Relaxed structures: Co3Pd2Ni3

Biaxial strain was applied to Co3Pd2Ni3 in the (001) plane. Positive strain is tensile. Indices refer to the conventional cell of the ordered crystal (Pm). The atoms and the rest of the lattice relaxed, so that the only stress is the imposed one.

Co3Pd2Ni3 (Pm), -2% biaxial strain in the (001) plane, spin-polarized, relaxed in PBE (VASP):
{"group": "Pm", "cell": {"a": 4.396, "b": 2.55, "c": 8.48, "beta": 90.92}, "sites": [["Co", "1a", 0.3312, 0, 0.871], ["Co", "1b", 0.163, 0.5, 0.1312], ["Co", "1b", 0.8414, 0.5, 0.3848], ["Ni", "1a", 0.3252, 0, 0.3778], ["Ni", "1a", 0.6657, 0, 0.6123], ["Ni", "1b", 0.1777, 0.5, 0.6216], ["Pd", "1a", 0.662, 0, 0.1358], ["Pd", "1b", 0.8338, 0.5, 0.8654]]}

Co3Pd2Ni3 (Pm), -1% biaxial strain in the (001) plane, spin-polarized, relaxed in PBE (VASP):
{"group": "Pm", "cell": {"a": 4.441, "b": 2.576, "c": 8.417, "beta": 90.91}, "sites": [["Co", "1a", 0.3309, 0, 0.8712], ["Co", "1b", 0.1632, 0.5, 0.131], ["Co", "1b", 0.8428, 0.5, 0.3849], ["Ni", "1a", 0.3241, 0, 0.3777], ["Ni", "1a", 0.6646, 0, 0.6122], ["Ni", "1b", 0.1787, 0.5, 0.6218], ["Pd", "1a", 0.662, 0, 0.1359], ["Pd", "1b", 0.8338, 0.5, 0.8653]]}

Co3Pd2Ni3 (Pm), +1% biaxial strain in the (001) plane, spin-polarized, relaxed in PBE (VASP):
{"group": "Pm", "cell": {"a": 4.531, "b": 2.628, "c": 8.29, "beta": 90.86}, "sites": [["Co", "1a", 0.3304, 0, 0.8719], ["Co", "1b", 0.1635, 0.5, 0.1303], ["Co", "1b", 0.8463, 0.5, 0.3853], ["Ni", "1a", 0.3206, 0, 0.3774], ["Ni", "1a", 0.6615, 0, 0.6116], ["Ni", "1b", 0.1815, 0.5, 0.6223], ["Pd", "1a", 0.6621, 0, 0.1365], ["Pd", "1b", 0.834, 0.5, 0.8647]]}

Co3Pd2Ni3 (Pm), +2% biaxial strain in the (001) plane, spin-polarized, relaxed in PBE (VASP):
{"group": "Pm", "cell": {"a": 4.576, "b": 2.654, "c": 8.225, "beta": 90.81}, "sites": [["Co", "1a", 0.3303, 0, 0.8724], ["Co", "1b", 0.1638, 0.5, 0.1298], ["Co", "1b", 0.8486, 0.5, 0.3857], ["Ni", "1a", 0.3181, 0, 0.3772], ["Ni", "1a", 0.6594, 0, 0.6111], ["Ni", "1b", 0.1835, 0.5, 0.6228], ["Pd", "1a", 0.6624, 0, 0.1369], ["Pd", "1b", 0.834, 0.5, 0.8642]]}

Co3Pd2Ni3 (Pm), +2% biaxial strain in the (001) plane, other dimensions held, spin-polarized, relaxed in PBE (VASP):
{"group": "Pm", "cell": {"a": 4.576, "b": 2.654, "c": 8.353, "beta": 90.91}, "sites": [["Co", "1a", 0.3305, 0, 0.8717], ["Co", "1b", 0.163, 0.5, 0.1307], ["Co", "1b", 0.8471, 0.5, 0.3852], ["Ni", "1a", 0.3198, 0, 0.3773], ["Ni", "1a", 0.6615, 0, 0.6113], ["Ni", "1b", 0.1822, 0.5, 0.6224], ["Pd", "1a", 0.6617, 0, 0.1366], ["Pd", "1b", 0.8343, 0.5, 0.8647]]}
